Sr2Y2Au2Se3S3 (Pm)

Sr2Y2Au2Se3S3 was derived from SrYAuSe3 (P21/m) by replacing 50% of the Se by S in an ordered pattern.

How was it computed?
Structure relaxed by HSE06 in the program VASP. Relaxed separately: r2SCAN (VASP) and the machine-learned potential PET-OMAD-S.

Computing times, on virtual CPUs of a shared Intel Xeon server
Method | k-points | One run
HSE06 (VASP) | 2×4×2 | 12 min on 16 CPUs
r2SCAN (VASP) | 3×6×3 | 4.6 min on 2 CPUs
SCAN (VASP) | 3×6×3 | 12 min on 1 CPU
M08-SO (VASP) | 2×3×2 | 9 min on 12 CPUs
PET-OMAD-S | n/a | under 1 s on 1 CPU
One run is the wall time to compute the 12-atom cell from scratch, at fixed geometry with those k-points, plus any analysis of its bands, orbitals and charges, which differs between methods. Semilocal runs correct the energies, forces and stresses of HSE06 (VASP) for a coarse k-mesh, and a single run's time leaves them out.

A machine-learned potential finds that this structure, once disturbed, distorts and gains at least 66 meV per atom. The formation energy's elemental references include the S8 molecule. The HSE06 k-mesh is coarse, which can put its gap about 0.05 eV off.

Where are the atoms?
The crystal is monoclinic (Pm). Its primitive cell in extended XYZ format, in Å:
12
Lattice="8.4112 0 0.2478 0 4.0766 0 -2.5232 0 8.7178" pbc="T T T"
S -1.318 3.057 7.52
S 5.041 3.057 4.397
S 0.824 1.019 4.573
Se 7.286 1.019 1.375
Se 2.612 3.057 7.489
Se 3.256 1.019 1.471
Sr 1.039 3.057 2.221
Sr 4.899 1.019 6.803
Y 5.257 3.057 1.662
Y 0.578 1.019 7.299
Au -0.536 3.057 5.127
Au 6.391 1.019 3.857

What is known of its stability?
At 0 K, PET-OMAD-S finds no imaginary vibration in a supercell of 24 atoms.

What does the calculation predict?
Method | Band gap (eV) | Formation energy (eV/atom) | Volume per atom (Å³) | Bulk modulus (GPa)
HSE06 | 1.42 | −1.658 | 25.12 | n/a
r2SCAN | 0.72 | −1.725 | 25.20 | n/a
PET-OMAD-S | n/a | −1.524 | 24.26 | 50

In HSE06 the valence edge is mainly S p and Au d. M08-SO typically makes a semiconductor's gap 1.7 eV too wide. The hybrid M08-SO in the program VASP disagrees on the band gap, giving 3.61 eV.